Relaxed structures: CdHg2Zn3Se6

In CdHg2Zn3Se6, a fraction x of the Se atoms was replaced by Te. Every composition used one cell of 24 atoms with 12 of these sites, and the atoms and the lattice relaxed.

CdHg2Zn3Se6 (Pmm2), relaxed in r2SCAN (VASP):
{"group": "Pmm2", "cell": {"a": 4.159, "b": 4.162, "c": 17.944}, "sites": [["Cd", "1d", 0.5, 0.5, 0.5056], ["Hg", "1a", 0, 0, 0.3229], ["Hg", "1d", 0.5, 0.5, 0.8384], ["Se", "1b", 0, 0.5, 0.2303], ["Se", "1b", 0, 0.5, 0.5967], ["Se", "1b", 0, 0.5, 0.9311], ["Se", "1c", 0.5, 0, 0.0807], ["Se", "1c", 0.5, 0, 0.4154], ["Se", "1c", 0.5, 0, 0.7459], ["Zn", "1a", 0, 0, 0.0053], ["Zn", "1a", 0, 0, 0.6716], ["Zn", "1d", 0.5, 0.5, 0.1559]]}

CdHg2Zn3Se6 (Pmm2), relaxed in PBEsol (VASP):
{"group": "Pmm2", "cell": {"a": 4.139, "b": 4.141, "c": 17.792}, "sites": [["Cd", "1b", 0, 0.5, 0.5054], ["Hg", "1b", 0, 0.5, 0.8383], ["Hg", "1c", 0.5, 0, 0.3233], ["Se", "1a", 0, 0, 0.0808], ["Se", "1a", 0, 0, 0.4154], ["Se", "1a", 0, 0, 0.746], ["Se", "1d", 0.5, 0.5, 0.231], ["Se", "1d", 0.5, 0.5, 0.5963], ["Se", "1d", 0.5, 0.5, 0.9307], ["Zn", "1b", 0, 0.5, 0.1563], ["Zn", "1c", 0.5, 0, 0.0052], ["Zn", "1c", 0.5, 0, 0.6713]]}

Cd2Hg4Zn6Te3Se9 (Fmm2), relaxed in PBEsol (VASP):
{"group": "Fmm2", "cell": {"a": 8.427, "b": 8.442, "c": 36.128}, "sites": [["Cd", "8d", 0.2371, 0, 0.5041], ["Hg", "8c", 0, 0.2424, 0.4106], ["Hg", "8d", 0.2424, 0, 0.1704], ["Se", "4a", 0, 0, 0.123], ["Se", "4a", 0, 0, 0.4573], ["Se", "4a", 0, 0, 0.7905], ["Se", "8b", 0.25, 0.25, 0.0478], ["Se", "8b", 0.25, 0.25, 0.215], ["Se", "8b", 0.25, 0.25, 0.3658], ["Te", "4a", 0, 0, 0.2904], ["Te", "4a", 0, 0, 0.623], ["Te", "4a", 0, 0, 0.958], ["Zn", "8c", 0, 0.2371, 0.0842], ["Zn", "8c", 0, 0.2387, 0.7511], ["Zn", "8d", 0.2392, 0, 0.8299]]}

Cd2Hg4Zn6Te5Se7 (C2), relaxed in PBEsol (VASP):
{"group": "C2", "cell": {"a": 8.527, "b": 36.488, "c": 6.029, "beta": 134.96}, "sites": [["Cd", "4c", 0.2436, 0.4981, 0.9643], ["Hg", "4c", 0.2407, 0.5896, 0.4845], ["Hg", "4c", 0.2444, 0.3294, 0.0045], ["Se", "2a", 0, 0.2831, 0], ["Se", "2a", 0, 0.6358, 0], ["Se", "2a", 0, 0.952, 0], ["Se", "2b", 0, 0.2094, 0.5], ["Se", "2b", 0, 0.545, 0.5], ["Se", "2b", 0, 0.7095, 0.5], ["Se", "2b", 0, 0.8747, 0.5], ["Te", "2a", 0, 0.1359, 0], ["Te", "2a", 0, 0.4527, 0], ["Te", "2a", 0, 0.7831, 0], ["Te", "2b", 0, 0.0417, 0.5], ["Te", "2b", 0, 0.3769, 0.5], ["Zn", "4c", 0.2218, 0.9139, 0.4775], ["Zn", "4c", 0.2365, 0.2451, 0.4747], ["Zn", "4c", 0.2374, 0.6739, 0.0007]]}

Cd2Hg4Zn6Te9Se3 (Fmm2), relaxed in PBEsol (VASP):
{"group": "Fmm2", "cell": {"a": 8.732, "b": 8.742, "c": 37.164}, "sites": [["Cd", "8c", 0, 0.2398, 0.5037], ["Hg", "8c", 0, 0.2457, 0.1705], ["Hg", "8d", 0.2459, 0, 0.9106], ["Se", "4a", 0, 0, 0.5476], ["Se", "8b", 0.25, 0.25, 0.2905], ["Te", "4a", 0, 0, 0.0472], ["Te", "4a", 0, 0, 0.218], ["Te", "4a", 0, 0, 0.3646], ["Te", "4a", 0, 0, 0.7164], ["Te", "4a", 0, 0, 0.863], ["Te", "8b", 0.25, 0.25, 0.1237], ["Te", "8b", 0.25, 0.25, 0.4572], ["Zn", "8c", 0, 0.2476, 0.3246], ["Zn", "8d", 0.2387, 0, 0.5842], ["Zn", "8d", 0.2475, 0, 0.7565]]}

CdHg2Zn3Te6 (Pmm2), relaxed in PBEsol (VASP):
{"group": "Pmm2", "cell": {"a": 4.437, "b": 4.44, "c": 18.932}, "sites": [["Cd", "1d", 0.5, 0.5, 0.5043], ["Hg", "1a", 0, 0, 0.3248], ["Hg", "1d", 0.5, 0.5, 0.8375], ["Te", "1b", 0, 0.5, 0.2345], ["Te", "1b", 0, 0.5, 0.5944], ["Te", "1b", 0, 0.5, 0.9279], ["Te", "1c", 0.5, 0, 0.0812], ["Te", "1c", 0.5, 0, 0.415], ["Te", "1c", 0.5, 0, 0.7472], ["Zn", "1a", 0, 0, 0.004], ["Zn", "1a", 0, 0, 0.6709], ["Zn", "1d", 0.5, 0.5, 0.1583]]}
